Crystal record: SrFeTaO5 (C2/c)

The starting structure is that of CaAlTaO5 (C2/c), with Al replaced by Fe, and Ca replaced by Sr.

VASP relaxed the atoms and the lattice in PBE+U, with PBE PAW potentials (O, Fe_pv, Sr_sv, Ta_pv), a 520 eV cutoff, Gaussian smearing of 0.05 eV, U = 5.3 eV on Fe d and 4×4×3 k-points along the computed cell's own vectors. r2SCAN was run once at that geometry, with no U, from the same starting spins. The spins are collinear and spin–orbit coupling is left out, so no moment has an orbital part. An atom's moment is the part within a sphere round it, so the atoms' moments needn't add up to the cell's. In a test, such moments on V to Ni lay typically 0.2 to 0.4 μB from measured ordered moments. In a test, a search of spin orders like the one below ended with antiparallel spins for three in four known antiferromagnets, and with parallel ones for seven in eight ferromagnets.

Computing times, on virtual CPUs of a shared server
Method | k-points | Work | Runs | Total CPU time
PBE+U (VASP) | 4×4×3 | 1 cell of 16 atoms, relaxed | 5 | 39 min
r2SCAN (VASP) | 4×4×3 | 1 cell of 16 atoms, fixed geometry | 1 | 35 min
A total includes any relaxation, mostly from another method's geometry, and further runs for band edges, spin states, other properties or references, whose cells and meshes can differ.

The PBE+U formation energy is against the pure elements, each relaxed by the same method but with no U on Fe. It includes the fitted corrections of Wang et al. (2021) that the Materials Project uses: −0.687 eV for each O and −2.256 eV for each Fe. In a test on known compounds, such values lay typically 0.05 eV per atom from measured enthalpies, and over 0.18 in one case of ten. It doesn't show whether the crystal is stable against other compounds.

The crystal is monoclinic (C2/c). Its 16-atom cell in POSCAR format:
SrFeTaO5
1.0
3.5448 -4.6953 0.0037
3.5448 4.6953 0.0037
-3.1944 0 6.9219
O Fe Sr Ta
10 2 2 2
Direct
0.0579 0.9421 0.25
0.9421 0.0579 0.75
0.1076 0.7069 0.9052
0.2931 0.8924 0.5948
0.8924 0.2931 0.0948
0.7069 0.1076 0.4052
0.3535 0.2414 0.0926
0.7586 0.6465 0.4074
0.6465 0.7586 0.9074
0.2414 0.3535 0.5926
0.6858 0.3142 0.25
0.3142 0.6858 0.75
0.3266 0.6734 0.25
0.6734 0.3266 0.75
0 0 0.5
0 0 0

Spin moments in μB, in the same order of atoms:
PBE+U: −0.01 0.01 −0.10 −0.10 0.10 0.10 0.13 0.13 −0.13 −0.13 4.22 −4.22 0.00 0.00 0.00 0.00
r2SCAN: −0.02 0.02 −0.14 −0.14 0.14 0.14 0.17 0.17 −0.17 −0.17 4.01 −4.01 0.00 0.00 0.00 0.00

Property | Method and value
Net spin moment of the 16-atom cell | PBE+U gives 0.00 μB, r2SCAN gives 0.00 μB
Formation energy | PBE+U gives −2.932 eV/atom
Volume | PBE+U gives 14.41 Å³ per atom

In PBE+U the state given has antiparallel spins that cancel, and a gap at the computed k-points. Its spins started with sizes of 5 μB on Fe. The crystal was first relaxed from a start with parallel spins, and one other pattern of signs was then tried at that geometry. That lay 12 meV per atom of Fe below the first state, so it was relaxed in its turn and is the one given. The first had parallel spins, with a net moment of 10.00 μB for this cell. An order that wasn't tried may lie lower. The relaxation kept the symmetry of the atoms and their starting spins. Any distortions of under 0.02 Å were then averaged out.